Monoclinic KNiGeO4 from first principles

The starting structure is that of KAlSiO4 (P31c), with Al replaced by Ni, and Si replaced by Ge.

Method
VASP relaxed the atoms and the lattice in PBE+U, with PBE PAW potentials (O, K_sv, Ni_pv, Ge_d), a 520 eV cutoff, Gaussian smearing of 0.05 eV, U = 6.2 eV on Ni d and 4×3×3 k-points along the computed cell's own vectors. r2SCAN was run once at that geometry, with no U, from the same starting spins. The spins are collinear and spin–orbit coupling is left out, so no moment has an orbital part. An atom's moment is the part within a sphere round it, so the atoms' moments needn't add up to the cell's. In a test, such moments on V to Ni lay typically 0.2 to 0.4 μB from measured ordered moments. In a test, a search of spin orders like the one below ended with antiparallel spins for three in four known antiferromagnets, and with parallel ones for seven in eight ferromagnets.

Computing times, on virtual CPUs of a shared server
Method | k-points | Work | Runs | Total CPU time
PBE+U (VASP) | 4×3×3 | 1 cell of 28 atoms, relaxed | 16 | 15 h
r2SCAN (VASP) | 4×3×3 | 1 cell of 28 atoms, fixed geometry | 1 | 2.3 h
A total includes any relaxation, mostly from another method's geometry, and further runs for band edges, spin states, other properties or references, whose cells and meshes can differ.

A machine-learned potential finds that the relaxed structure, once disturbed, distorts and gains about 12 meV per atom or more. The relaxed crystal lies within 0.1 Å of the higher symmetry P31c. In a test of crystals so near a higher symmetry, about one in twenty had stopped over 1 meV per atom short of its minimum. The PBE+U formation energy is against the pure elements, each relaxed by the same method but with no U on Ni. It includes the fitted corrections of Wang et al. (2021) that the Materials Project uses: −0.687 eV for each O and −2.541 eV for each Ni. In a test on known compounds, such values lay typically 0.05 eV per atom from measured enthalpies, and over 0.18 in one case of ten. It doesn't show whether the crystal is stable against other compounds.

Structure
The crystal is monoclinic (Cc). Its 28-atom cell in extended XYZ format, in Å:
28
Lattice="5.3366 0 -0.0009 0 9.2369 0 -0.0015 0 9.3166" pbc="T T T"
O 2.657 1.545 7.043
O 5.326 3.074 2.385
O 0.911 1.642 4.653
O 0.79 4.579 4.662
O 3.64 3.008 4.658
O 0.971 1.611 9.316
O 3.459 0.04 0.003
O 3.579 2.976 9.31
O 5.325 6.163 7.043
O 2.658 7.692 2.385
O 3.579 6.261 4.652
O 3.458 9.197 4.661
O 0.972 7.626 4.658
O 3.639 6.229 9.316
O 0.79 4.658 0.003
O 0.91 7.595 9.311
K 0.001 9.237 6.964
K 0.001 0 2.305
K 2.669 4.618 6.963
K 2.67 4.619 2.305
Ni 0.002 3.08 0.577
Ni 2.669 1.538 5.234
Ni 2.67 7.699 0.576
Ni 0.001 6.157 5.235
Ge 2.668 1.541 8.812
Ge 0 3.077 4.154
Ge -0.001 6.16 8.812
Ge 2.668 7.695 4.153

Spin moments in μB, in the same order of atoms:
PBE+U: −0.15 0.15 −0.13 0.15 −0.15 0.15 −0.15 0.13 0.15 −0.15 0.13 −0.15 0.15 −0.15 0.15 −0.13 0.00 0.00 0.00 0.00 2.12 −2.12 −2.12 2.12 −0.01 0.01 0.01 −0.01
r2SCAN: −0.18 0.18 −0.16 0.18 −0.18 0.18 −0.18 0.16 0.18 −0.18 0.16 −0.18 0.18 −0.18 0.18 −0.16 0.00 0.00 0.00 0.00 1.97 −1.97 −1.97 1.97 −0.02 0.02 0.02 −0.02

Results
Net spin moment of the 28-atom cell: PBE+U gives 0.00 μB, r2SCAN gives 0.00 μB
Formation energy: PBE+U gives −1.662 eV/atom
Volume: PBE+U gives 16.40 Å³ per atom

In PBE+U the state given has antiparallel spins that cancel, and a gap at the computed k-points. Its spins started with sizes of 1 μB on Ni. The cell was doubled to hold this order. The crystal was first relaxed from a start with parallel spins, and two other patterns of signs were then tried at that geometry. The lower lay 9 meV per atom of Ni below the first state, so it was relaxed in its turn and is the one given. The first had parallel spins, with a net moment of 12.00 μB for this cell. So small a difference leaves the true order open. The relaxation kept the symmetry of the atoms and their starting spins. Any distortions of under 0.02 Å were then averaged out. The crystal started in the space group P31c and ended in Cc. That change may belong to this one state at 0 K, and need not be seen in a sample.